Relaxed structures: WSi2

One point defect at a time was put into WSi2: Si vacancy; W vacancy; N interstitial. The perfect cell has 27 atoms. Its lattice was held, and the atoms relaxed.

A neutral N interstitial in WSi2 (I4/mmm), 27-atom cell, relaxed in PBE (VASP):
{"group": "Imm2", "cell": {"a": 9.689, "b": 9.689, "c": 7.868}, "sites": [["N", "2b", 0, 0.5, 0.7233], ["Si", "2a", 0, 0, 0.6661], ["Si", "2a", 0, 0, 0.9959], ["Si", "4c", 0.1706, 0.5, 0.1662], ["Si", "4c", 0.1788, 0.5, 0.4875], ["Si", "4d", 0, 0.3268, 0.6545], ["Si", "4d", 0, 0.3379, 0.0025], ["Si", "8e", 0.1652, 0.1685, 0.1646], ["Si", "8e", 0.1658, 0.1692, 0.4989], ["W", "2a", 0, 0, 0.3282], ["W", "4c", 0.1874, 0.5, 0.8441], ["W", "4d", 0, 0.3356, 0.3343], ["W", "8e", 0.1626, 0.1719, 0.8302]]}
